CsKPb2O3 (C2)

CsKPb2O3 was modelled from K2Pb2O3 (I213) by replacing 50% of the K by Cs in an ordered pattern.

Our DFT code relaxed the cell in r2SCAN, with our DFT code's soft PAW datasets, plane waves to 500 eV, Gaussian smearing of 0.02 eV. That geometry also served for G0W0@r2SCAN (VASP). A copy was also relaxed with PBEsol (our DFT code).

Computing times, on virtual CPUs of a shared AMD EPYC server
Method | k-points | One run
r2SCAN (our DFT code) | 4×4×4 | 1.9 min on 1 CPU
PBEsol (our DFT code) | 4×4×4 | 52 s on 1 CPU
r2SCAN+rVV10 (our DFT code) | 4×4×4 | 73 s on 1 CPU
DSH+SOC (our DFT code) | 3×3×3 | 5.5 min on 8 CPUs
HSE06 (our DFT code) | 2×2×2 | 66 s on 1 CPU
G0W0@r2SCAN (VASP) | 2×2×2 | not given
evGW0@PBEsol (VASP) | 2×2×2 | not given
One run is the wall time to compute the 14-atom cell from scratch, at fixed geometry with those k-points, plus any analysis of its bands, orbitals and charges, which differs between methods. One run of DSH+SOC (our DFT code) leaves out the run for its permittivity. Semilocal runs correct the energies, forces and stresses of HSE06 (our DFT code) for a coarse k-mesh, and a single run's time leaves them out.

The G0W0@r2SCAN gap is rough, as its basis and k-mesh aren't fully converged. Spin-orbit coupling is left out of the properties listed below, though the crystal holds Pb.

Property | r2SCAN | G0W0@r2SCAN | PBEsol
Band gap (eV) | 2.13 | 2.79 | 1.67
Formation energy (eV/atom) | −1.394 | n/a | −1.260
Volume per atom (Å³) | 24.74 | n/a | 24.13
Mean static permittivity | 9.6 | n/a | 10.7

In r2SCAN the gap is nearly direct; the valence edge is mainly O p and Pb p; the conduction edge is mainly Pb p. The self-consistent evGW0@PBEsol in the program VASP gives a band gap of 2.75 eV.

At 0 K, r2SCAN finds no imaginary vibration at the zone centre. Its r2SCAN energy of mixing from K2Pb2O3 and Cs2Pb2O3 in the I213 structure is +17 meV/atom.

{"space_group": "C2 (No. 5)", "abc_angstrom": [12.486, 8.831, 8.827], "angles": [90, 134.63, 90], "sites": [["O", "2b", 0, 0.2394, 0.5], ["O", "2a", 0, 0.275, 0], ["O", "4c", 0.2679, 0.2446, 0.5217], ["O", "4c", 0.2647, 0.0041, 0.2456], ["K", "4c", 0.0258, 0.4791, 0.3023], ["Cs", "4c", 0.0058, 0.0085, 0.2471], ["Pb", "4c", 0.2439, 0.2575, 0.743], ["Pb", "4c", 0.2451, 0.249, 0.2525]]}